MgPb4SSe4 (I4mm)

The starting structure is that of PbSe (Fm-3m), with 1/5 of the Pb replaced by Mg and 1/5 of the Se replaced by S in one ordered arrangement.

How was it computed?
VASP relaxed the cell in PBE, with PBE PAW potentials (Mg, S, Se, Pb_d), a 450 eV cutoff, Gaussian smearing of 0.02 eV. That geometry also served for LAK (VASP). A copy was also relaxed with the machine-learned potential MACE-MPA-0.

Computing times, on virtual CPUs of a shared server
Method | k-points | One run
PBE (VASP) | 6×6×6 | 3.6 min on 1 CPU
LAK (VASP) | 6×6×6 | 30 min on 2 CPUs
MACE-MPA-0 | n/a | under 1 s on 1 CPU
One run is the wall time to compute the 10-atom cell from scratch, at fixed geometry with those k-points, plus any analysis of its bands, orbitals and charges, which differs between methods.

A machine-learned potential finds that this structure, once disturbed, distorts and gains at least 5 meV per atom. Spin-orbit coupling is left out of the properties listed below, though the crystal holds Pb. The formation energy's elemental references include the S8 molecule.

Where are the atoms?
data_MgPb4SSe4
_symmetry_space_group_name_H-M 'I4mm'
_symmetry_Int_Tables_number 107
_cell_length_a 4.312
_cell_length_b 4.312
_cell_length_c 30.185
_cell_angle_alpha 90
_cell_angle_beta 90
_cell_angle_gamma 90
loop_
_atom_site_label
_atom_site_fract_x
_atom_site_fract_y
_atom_site_fract_z
Mg1 0 0 0.2001
S1 0 0 0.9019
Se1 0 0 0.1108
Se2 0 0 0.701
Se3 0 0 0.2901
Se4 0 0 0.4978
Pb1 0 0 0.9973
Pb2 0 0 0.6046
Pb3 0 0 0.7973
Pb4 0 0 0.399

What does the calculation predict?
Band gap (eV): PBE gives 0.74, LAK gives 1.29
Formation energy (eV/atom): PBE gives −0.657, MACE-MPA-0 gives −0.662
Volume per atom (Å³): PBE gives 28.06, MACE-MPA-0 gives 28.20
Harmonic-mean electron mass (m_e): PBE gives 0.239

In PBE the gap is direct; the valence edge is mainly Se p and Pb s; the conduction edge is mainly Pb p.

What is known of its stability?
At 0 K, MACE-MPA-0 finds it unstable, with imaginary vibration at the zone centre (down to 104i cm⁻¹).